Relaxed structures: UNCl

A uniaxial stress strained UNCl along [001]. Positive strain is tensile. The atoms and the rest of the lattice relaxed, so that the only stress is the imposed one.

UNCl (P4/nmm), +1% uniaxial strain along [001], spin-polarized, relaxed in PBEsol:
{"group": "P4/nmm", "origin": 2, "cell": {"a": 3.807, "c": 7.039}, "sites": [["Cl", "2c", 0.25, 0.25, 0.3707], ["N", "2a", 0.25, 0.75, 0], ["U", "2c", 0.25, 0.25, 0.8359]]}

UNCl (P4/nmm), +2% uniaxial strain along [001], spin-polarized, relaxed in PBEsol:
{"group": "P4/nmm", "origin": 2, "cell": {"a": 3.799, "c": 7.109}, "sites": [["Cl", "2c", 0.25, 0.25, 0.3689], ["N", "2a", 0.25, 0.75, 0], ["U", "2c", 0.25, 0.25, 0.837]]}

UNCl (P4/nmm), +3% uniaxial strain along [001], spin-polarized, relaxed in PBEsol:
{"group": "P4/nmm", "origin": 2, "cell": {"a": 3.792, "c": 7.179}, "sites": [["Cl", "2c", 0.25, 0.25, 0.3668], ["N", "2a", 0.25, 0.75, 0], ["U", "2c", 0.25, 0.25, 0.8381]]}

UNCl (P4/nmm), +3% uniaxial strain along [001], other dimensions held, spin-polarized, relaxed in PBEsol:
{"group": "P4/nmm", "origin": 2, "cell": {"a": 3.815, "c": 7.179}, "sites": [["Cl", "2c", 0.25, 0.25, 0.3663], ["N", "2a", 0.25, 0.75, 0], ["U", "2c", 0.25, 0.25, 0.8392]]}
